Relaxed structures: Sr2NbO4

Films of Sr2NbO4 with (100) faces were cut to different thicknesses. Each has the bulk's composition, and bare surfaces. Indices refer to the conventional cell of the ordered crystal (I4/mmm). The in-plane lattice was held at the bulk's, and all atoms relaxed.

The (100) surface of Sr2NbO4 (I4/mmm), 4.0 Å film, relaxed in r2SCAN:
14
Lattice="4.0213 0 0 0 12.6369 0 0 0 15.002" pbc="T T F"
O 0 0 5.557
Sr 2.011 2.268 6.23
Sr 2.011 10.369 6.23
Nb 0 0 7.35
O 2.011 4.331 7.397
O 2.011 8.306 7.397
O 2.011 0 7.507
O 0 6.318 7.495
O 0 1.988 7.605
O 0 10.649 7.605
Nb 2.011 6.318 7.652
Sr 0 4.05 8.772
Sr 0 8.587 8.772
O 2.011 6.318 9.445

The (100) surface of Sr2NbO4 (I4/mmm), 4.0 Å film, relaxed in PBEsol:
14
Lattice="4.0033 0 0 0 12.528 0 0 0 15.002" pbc="T T F"
O 0 0 5.505
Sr 2.002 2.255 6.245
Sr 2.002 10.273 6.245
Nb 0 0 7.297
O 2.002 4.282 7.417
O 2.002 8.246 7.417
O 2.002 0 7.464
O 0 6.264 7.538
O 0 1.982 7.585
O 0 10.546 7.585
Nb 2.002 6.264 7.705
Sr 0 4.009 8.757
Sr 0 8.519 8.757
O 2.002 6.264 9.497

The (100) surface of Sr2NbO4 (I4/mmm), 6.0 Å film, relaxed in r2SCAN:
21
Lattice="4.0213 0 0 0 12.6369 0 0 0 17.0039" pbc="T T F"
O 0 0 6.532
O 0 6.318 6.475
Nb 2.011 6.318 6.562
Sr 2.011 1.917 6.661
O 2.011 4.346 6.726
O 2.011 8.291 6.726
Sr 2.011 10.72 6.661
Nb 0 0 8.502
O 2.011 0 8.502
O 0 2.115 8.502
Sr 0 4.532 8.502
O 2.011 6.318 8.502
Sr 0 8.105 8.502
O 0 10.522 8.502
Sr 2.011 1.917 10.343
O 2.011 4.346 10.278
O 2.011 8.291 10.278
Sr 2.011 10.72 10.343
Nb 2.011 6.318 10.442
O 0 0 10.472
O 0 6.318 10.529

The (100) surface of Sr2NbO4 (I4/mmm), 6.0 Å film, relaxed in PBEsol:
21
Lattice="4.0033 0 0 0 12.528 0 0 0 17.0039" pbc="T T F"
O 0 0 6.523
O 0 6.264 6.478
Nb 2.002 6.264 6.563
Sr 2.002 1.893 6.693
O 2.002 4.297 6.734
O 2.002 8.231 6.734
Sr 2.002 10.635 6.693
Nb 0 0 8.502
O 2.002 0 8.502
O 0 2.103 8.502
Sr 0 4.5 8.502
O 2.002 6.264 8.502
Sr 0 8.028 8.502
O 0 10.425 8.502
Sr 2.002 1.893 10.311
O 2.002 4.297 10.27
O 2.002 8.231 10.27
Sr 2.002 10.635 10.311
Nb 2.002 6.264 10.441
O 0 0 10.481
O 0 6.264 10.526

The (100) surface of Sr2NbO4 (I4/mmm), 8.0 Å film, relaxed in r2SCAN:
28
Lattice="4.0213 0 0 0 12.6369 0 0 0 19.0059" pbc="T T F"
O 0 0 6.362
Sr 2.011 1.944 6.638
O 0 6.318 6.633
Sr 2.011 10.692 6.638
Nb 2.011 6.318 6.688
O 2.011 4.358 6.874
O 2.011 8.278 6.874
Nb 0 0 8.301
O 0 2.097 8.322
O 0 10.539 8.322
O 2.011 0 8.351
Sr 0 4.504 8.54
Sr 0 8.133 8.54
O 2.011 6.318 8.687
O 0 0 10.319
Sr 2.011 1.815 10.466
Sr 2.011 10.822 10.466
O 2.011 4.221 10.684
O 0 6.318 10.655
Nb 2.011 6.318 10.705
O 2.011 8.416 10.684
O 0 1.96 12.132
O 0 10.677 12.132
Nb 0 0 12.318
O 2.011 0 12.373
Sr 0 4.374 12.368
Sr 0 8.263 12.368
O 2.011 6.318 12.643

The (100) surface of Sr2NbO4 (I4/mmm), 8.0 Å film, relaxed in PBEsol:
28
Lattice="4.0033 0 0 0 12.528 0 0 0 19.0059" pbc="T T F"
O 0 0 6.371
O 0 6.264 6.617
Sr 2.002 1.909 6.686
Nb 2.002 6.264 6.691
Sr 2.002 10.619 6.686
O 2.002 4.302 6.869
O 2.002 8.226 6.869
Nb 0 0 8.326
O 0 2.084 8.332
O 0 10.444 8.332
O 2.002 0 8.373
Sr 0 4.468 8.521
Sr 0 8.06 8.521
O 2.002 6.264 8.668
O 0 0 10.338
Sr 2.002 1.796 10.485
Sr 2.002 10.732 10.485
O 0 6.264 10.632
O 2.002 4.18 10.674
Nb 2.002 6.264 10.68
O 2.002 8.348 10.674
O 0 1.962 12.137
O 0 10.566 12.137
Nb 0 0 12.315
Sr 0 4.355 12.32
Sr 0 8.173 12.32
O 2.002 0 12.389
O 2.002 6.264 12.635

The (100) surface of Sr2NbO4 (I4/mmm), 10.0 Å film, relaxed in r2SCAN:
35
Lattice="4.0213 0 0 0 12.6369 0 0 0 21.0078" pbc="T T F"
O 0 0 6.468
O 0 6.318 6.481
Nb 2.011 6.318 6.548
Sr 2.011 1.884 6.675
Sr 2.011 10.753 6.675
O 2.011 4.342 6.758
O 2.011 8.295 6.758
Sr 0 4.512 8.445
Sr 0 8.124 8.445
Nb 0 0 8.454
O 2.011 0 8.484
O 0 2.088 8.473
O 2.011 6.318 8.522
O 0 10.549 8.473
O 0 0 10.504
Sr 2.011 1.854 10.504
O 2.011 4.297 10.504
O 0 6.318 10.504
Nb 2.011 6.318 10.504
O 2.011 8.339 10.504
Sr 2.011 10.783 10.504
O 2.011 0 12.524
O 0 2.088 12.535
O 2.011 6.318 12.485
O 0 10.549 12.535
Nb 0 0 12.554
Sr 0 4.512 12.563
Sr 0 8.124 12.563
O 2.011 4.342 14.249
O 2.011 8.295 14.249
Sr 2.011 1.884 14.333
Sr 2.011 10.753 14.333
O 0 0 14.539
O 0 6.318 14.527
Nb 2.011 6.318 14.46

The (100) surface of Sr2NbO4 (I4/mmm), 10.0 Å film, relaxed in PBEsol:
35
Lattice="4.0033 0 0 0 12.528 0 0 0 21.0078" pbc="T T F"
O 0 0 6.467
O 0 6.264 6.484
Nb 2.002 6.264 6.564
Sr 2.002 1.864 6.734
Sr 2.002 10.664 6.734
O 2.002 4.29 6.761
O 2.002 8.238 6.761
Nb 0 0 8.47
O 2.002 0 8.498
O 0 2.083 8.465
Sr 0 4.482 8.452
O 2.002 6.264 8.523
Sr 0 8.046 8.452
O 0 10.445 8.465
O 0 0 10.504
Sr 2.002 1.836 10.504
O 2.002 4.246 10.504
O 0 6.264 10.504
Nb 2.002 6.264 10.504
O 2.002 8.282 10.504
Sr 2.002 10.692 10.504
Nb 0 0 12.538
O 2.002 0 12.509
O 0 2.083 12.543
O 2.002 6.264 12.484
O 0 10.445 12.543
Sr 0 4.482 12.555
Sr 0 8.046 12.555
O 2.002 4.29 14.247
O 2.002 8.238 14.247
Sr 2.002 1.864 14.274
Sr 2.002 10.664 14.274
Nb 2.002 6.264 14.444
O 0 0 14.54
O 0 6.264 14.524
